Crystal record: Ca3In2Al (P4/mmm)

This crystal was built from Ca3Mg2Al (P4/mmm) by replacing Mg by In.

Structure relaxed by r2SCAN in our DFT code. Relaxed separately: PBEsol (our DFT code).

Computing times, on virtual CPUs of a shared AMD EPYC server
Method | k-points | One run
r2SCAN (our DFT code) | 11×11×3 | 39 s on 1 CPU
PBEsol (our DFT code) | 11×11×3 | 23 s on 1 CPU
SCAN (VASP) | 11×11×3 | not given
HSE06 (our DFT code) | 9×9×3 | 41 s on 4 CPUs
One run is the wall time to compute the 6-atom cell from scratch, at fixed geometry with those k-points, plus any analysis of its bands, orbitals and charges, which differs between methods.

A machine-learned potential finds that this structure, once disturbed, distorts and gains at least 9 meV per atom. The plasma energy is the unscreened one, from the bands' slopes on the Fermi surface, which was sampled on a fine grid of its own, and not on the k-mesh. It is not the plasmon's energy, which is shifted by transitions between bands. Among metals that have been measured, Drude fits to optical data mostly come within 10% of such values for simple and noble metals. They are up to about 40% lower for transition metals and their compounds, and lower still for strongly correlated ones. The mean over directions is a root mean square. The product ρλ of resistivity and mean free path follows from the Fermi surface alone, which was sampled on a fine grid of its own, and not on the k-mesh. It assumes one mean free path λ for all electrons, and gives neither ρ nor λ by itself. The smaller it is, the less resistivity a thin film's or wire's surfaces add. As a guide to real films it is rough: among metals that have been measured, fits to resistivity against thickness match it for some, and are larger for most, at times tenfold. The mean over directions is a harmonic one.

The crystal is tetragonal (P4/mmm). Its primitive cell in POSCAR format:
Ca3In2Al
1.0
3.7939 0 0
0 3.7939 0
0 0 11.4
In Al Ca
2 1 3
Direct
0.5 0.5 0.1728
0.5 0.5 0.8272
0.5 0.5 0.5
0 0 0
0 0 0.3408
0 0 0.6592

Formation energy (eV/atom): r2SCAN gives −0.449, PBEsol gives −0.404
Volume per atom (Å³): r2SCAN gives 27.35, PBEsol gives 26.39
Drude plasma energy (mean over directions), in eV: r2SCAN gives 5.95, PBEsol gives 5.76
Resistivity times mean free path, ρλ (mean over directions), in 10⁻¹⁶ Ω m²: r2SCAN gives 13.1, PBEsol gives 12.8

It has no band gap in r2SCAN. It has none in HSE06 either.

At 0 K, PBEsol finds no imaginary vibration at the zone centre, though the machine-learned potential PET-MAD-S 1.6 finds it unstable, with imaginary vibration in a supercell of 24 atoms (down to 42i cm⁻¹).